Relaxed structures: Pm

In pure Pm, every Pm atom was replaced by Li, Mg, La or Hf. Each began in the structure of Pm, and the atoms and the lattice relaxed within its symmetry.

Pm (Fm-3m), relaxed in PBE (Quantum ESPRESSO):
{"group": "Fm-3m", "cell": {"a": 5.149}, "sites": [["Pm", "4a", 0, 0, 0]]}

Pm (Fm-3m), relaxed in LDA (VASP):
{"group": "Fm-3m", "cell": {"a": 4.973}, "sites": [["Pm", "4a", 0, 0, 0]]}

Pm (Fm-3m), relaxed in r2SCAN (VASP):
{"group": "Fm-3m", "cell": {"a": 5.169}, "sites": [["Pm", "4a", 0, 0, 0]]}

Pm (Fm-3m), relaxed in optB88-vdW (SIESTA):
{"group": "Fm-3m", "cell": {"a": 5.096}, "sites": [["Pm", "4a", 0, 0, 0]]}

Li (Fm-3m), relaxed in optB88-vdW (SIESTA):
{"group": "Fm-3m", "cell": {"a": 4.29}, "sites": [["Li", "4a", 0, 0, 0]]}

Mg (Fm-3m), relaxed in PBE (Quantum ESPRESSO):
{"group": "Fm-3m", "cell": {"a": 4.523}, "sites": [["Mg", "4a", 0, 0, 0]]}

Mg (Fm-3m), relaxed in LDA (VASP):
{"group": "Fm-3m", "cell": {"a": 4.436}, "sites": [["Mg", "4a", 0, 0, 0]]}

La (Fm-3m), relaxed in PBE (Quantum ESPRESSO):
{"group": "Fm-3m", "cell": {"a": 5.27}, "sites": [["La", "4a", 0, 0, 0]]}

La (Fm-3m), relaxed in LDA (VASP):
{"group": "Fm-3m", "cell": {"a": 5.048}, "sites": [["La", "4a", 0, 0, 0]]}

La (Fm-3m), relaxed in optB88-vdW (SIESTA):
{"group": "Fm-3m", "cell": {"a": 5.235}, "sites": [["La", "4a", 0, 0, 0]]}

Hf (Fm-3m), relaxed in PBE (Quantum ESPRESSO):
{"group": "Fm-3m", "cell": {"a": 4.484}, "sites": [["Hf", "4a", 0, 0, 0]]}

Hf (Fm-3m), relaxed in LDA (VASP):
{"group": "Fm-3m", "cell": {"a": 4.355}, "sites": [["Hf", "4a", 0, 0, 0]]}
